Relaxed structures: HfPdAgIn

Films of HfPdAgIn with (110) faces were cut to different thicknesses. Each has the bulk's composition, and bare surfaces. The in-plane lattice was held at the bulk's, and all atoms relaxed.

HfPdAgIn (F-43m), relaxed in PBEsol:
{"group": "F-43m", "cell": {"a": 6.581}, "sites": [["Ag", "4d", 0.25, 0.25, 0.75], ["Hf", "4a", 0, 0, 0], ["In", "4b", 0, 0, 0.5], ["Pd", "4c", 0.25, 0.25, 0.25]]}

HfPdAgIn (F-43m), relaxed in r2SCAN+rVV10:
{"group": "F-43m", "cell": {"a": 6.597}, "sites": [["Ag", "4d", 0.25, 0.25, 0.75], ["Hf", "4a", 0, 0, 0], ["In", "4b", 0, 0, 0.5], ["Pd", "4c", 0.25, 0.25, 0.25]]}

The (110) surface of HfPdAgIn (F-43m), 4.7 Å film, relaxed in r2SCAN:
8
Lattice="6.6255 0 0 0 4.685 0 0 0 15.3268" pbc="T T F"
Ag 1.842 0 5.999
In 6.568 2.342 6.29
Pd 4.757 0 6.486
Hf 3.397 2.342 7.088
Hf 0.085 0 8.239
Pd 1.444 2.342 8.841
In 3.255 0 9.037
Ag 5.154 2.342 9.328

The (110) surface of HfPdAgIn (F-43m), 4.7 Å film, relaxed in PBEsol:
8
Lattice="6.581 0 0 0 4.6535 0 0 0 15.3268" pbc="T T F"
Ag 1.829 0 6.045
In 6.524 2.327 6.304
Pd 4.733 0 6.491
Hf 3.367 2.327 7.068
Hf 0.076 0 8.259
Pd 1.443 2.327 8.836
In 3.233 0 9.023
Ag 5.119 2.327 9.282

The (110) surface of HfPdAgIn (F-43m), 4.7 Å film, relaxed in r2SCAN+rVV10:
8
Lattice="6.5966 0 0 0 4.6645 0 0 0 15.3268" pbc="T T F"
Ag 1.828 0 6.01
In 6.545 2.332 6.292
Pd 4.743 0 6.48
Hf 3.375 2.332 7.077
Hf 0.077 0 8.25
Pd 1.445 2.332 8.847
In 3.247 0 9.035
Ag 5.127 2.332 9.317

The (110) surface of HfPdAgIn (F-43m), 7.0 Å film, relaxed in r2SCAN:
12
Lattice="6.6255 0 0 0 4.685 0 0 0 17.6536" pbc="T T F"
Ag 1.635 0 6.155
In 6.597 2.342 6.33
Pd 4.925 0 6.716
Hf 3.275 2.342 6.682
Hf 0.112 0 8.827
In 3.239 0 8.827
Pd 1.674 2.342 8.827
Ag 5.176 2.342 8.827
Pd 4.925 0 10.938
Hf 3.275 2.342 10.972
In 6.597 2.342 11.324
Ag 1.635 0 11.499

The (110) surface of HfPdAgIn (F-43m), 7.0 Å film, relaxed in PBEsol:
12
Lattice="6.581 0 0 0 4.6535 0 0 0 17.6536" pbc="T T F"
Ag 1.621 0 6.22
In 6.556 2.327 6.347
Pd 4.893 0 6.72
Hf 3.265 2.327 6.688
Hf 0.104 0 8.827
In 3.217 0 8.827
Pd 1.655 2.327 8.827
Ag 5.129 2.327 8.827
Pd 4.893 0 10.934
Hf 3.265 2.327 10.966
In 6.556 2.327 11.306
Ag 1.621 0 11.434

The (110) surface of HfPdAgIn (F-43m), 7.0 Å film, relaxed in r2SCAN+rVV10:
12
Lattice="6.5966 0 0 0 4.6645 0 0 0 17.6536" pbc="T T F"
Ag 1.622 0 6.184
In 6.567 2.332 6.34
Pd 4.909 0 6.715
Hf 3.266 2.332 6.673
Hf 0.111 0 8.827
In 3.23 0 8.827
Pd 1.67 2.332 8.827
Ag 5.139 2.332 8.827
Pd 4.909 0 10.938
Hf 3.266 2.332 10.98
In 6.567 2.332 11.313
Ag 1.622 0 11.469

The (110) surface of HfPdAgIn (F-43m), 9.3 Å film, relaxed in r2SCAN:
16
Lattice="6.6255 0 0 0 4.685 0 0 0 19.9804" pbc="T T F"
Ag 1.649 0 6.034
In 6.597 2.342 6.428
Pd 4.836 0 6.634
Hf 3.186 2.342 6.658
Hf 0.137 0 8.642
Ag 5.008 2.342 8.84
In 3.314 0 8.861
Pd 1.774 2.342 8.941
Pd 5.086 0 11.039
Ag 1.696 0 11.14
In 0.002 2.342 11.12
Hf 3.45 2.342 11.339
Hf 6.499 0 13.322
Pd 1.524 2.342 13.346
In 3.285 0 13.553
Ag 4.961 2.342 13.947

The (110) surface of HfPdAgIn (F-43m), 9.3 Å film, relaxed in PBEsol:
16
Lattice="6.581 0 0 0 4.6535 0 0 0 19.9804" pbc="T T F"
Ag 1.651 0 6.173
In 6.554 2.327 6.458
Hf 3.221 2.327 6.645
Pd 4.826 0 6.652
Hf 0.094 0 8.688
In 3.28 0 8.863
Pd 1.74 2.327 8.909
Ag 4.958 2.327 8.853
Ag 1.668 0 11.127
Pd 5.03 0 11.071
In 6.571 2.327 11.117
Hf 3.385 2.327 11.293
Hf 6.511 0 13.336
Pd 1.536 2.327 13.328
In 3.264 0 13.522
Ag 4.941 2.327 13.807

The (110) surface of HfPdAgIn (F-43m), 9.3 Å film, relaxed in r2SCAN+rVV10:
16
Lattice="6.5966 0 0 0 4.6645 0 0 0 19.9804" pbc="T T F"
Ag 1.639 0 6.085
In 6.568 2.332 6.44
Pd 4.831 0 6.645
Hf 3.193 2.332 6.647
Hf 0.121 0 8.668
Ag 4.981 2.332 8.844
In 3.296 0 8.861
Pd 1.757 2.332 8.93
Pd 5.055 0 11.05
Ag 1.683 0 11.137
In 6.594 2.332 11.12
Hf 3.419 2.332 11.312
Hf 6.492 0 13.333
Pd 1.533 2.332 13.335
In 3.27 0 13.541
Ag 4.938 2.332 13.895

The (110) surface of HfPdAgIn (F-43m), 11.6 Å film, relaxed in r2SCAN:
20
Lattice="6.6255 0 0 0 4.685 0 0 0 22.3072" pbc="T T F"
Ag 1.637 0 5.918
In 6.556 2.342 6.308
Pd 4.767 0 6.666
Hf 3.121 2.342 6.708
Hf 0.191 0 8.508
Ag 5.136 2.342 8.785
Pd 1.705 2.342 8.909
In 3.362 0 8.966
Ag 1.528 0 11.154
Pd 5.084 0 11.154
Hf 3.392 2.342 11.154
In 6.614 2.342 11.154
In 3.362 0 13.342
Pd 1.705 2.342 13.398
Ag 5.136 2.342 13.522
Hf 0.191 0 13.799
Pd 4.767 0 15.641
Hf 3.121 2.342 15.599
In 6.556 2.342 16
Ag 1.637 0 16.389

The (110) surface of HfPdAgIn (F-43m), 11.6 Å film, relaxed in PBEsol:
20
Lattice="6.581 0 0 0 4.6535 0 0 0 22.3072" pbc="T T F"
Ag 1.628 0 6.034
In 6.531 2.327 6.373
Pd 4.763 0 6.687
Hf 3.139 2.327 6.71
Hf 0.148 0 8.593
Ag 5.07 2.327 8.814
Pd 1.691 2.327 8.905
In 3.319 0 8.958
Ag 1.539 0 11.154
Pd 5.049 0 11.154
Hf 3.357 2.327 11.154
In 6.579 2.327 11.154
In 3.319 0 13.349
Pd 1.691 2.327 13.402
Ag 5.07 2.327 13.493
Hf 0.148 0 13.714
Pd 4.763 0 15.62
Hf 3.139 2.327 15.597
In 6.531 2.327 15.934
Ag 1.628 0 16.273

The (110) surface of HfPdAgIn (F-43m), 11.6 Å film, relaxed in r2SCAN+rVV10:
20
Lattice="6.5966 0 0 0 4.6645 0 0 0 22.3072" pbc="T T F"
Ag 1.622 0 5.973
In 6.535 2.332 6.346
Pd 4.768 0 6.675
Hf 3.13 2.332 6.7
Hf 0.164 0 8.565
Ag 5.092 2.332 8.807
Pd 1.699 2.332 8.905
In 3.338 0 8.956
Ag 1.54 0 11.154
Pd 5.062 0 11.154
Hf 3.369 2.332 11.154
In 6.596 2.332 11.154
In 3.338 0 13.351
Pd 1.699 2.332 13.402
Ag 5.092 2.332 13.5
Hf 0.164 0 13.742
Pd 4.768 0 15.632
Hf 3.13 2.332 15.607
In 6.535 2.332 15.961
Ag 1.622 0 16.334
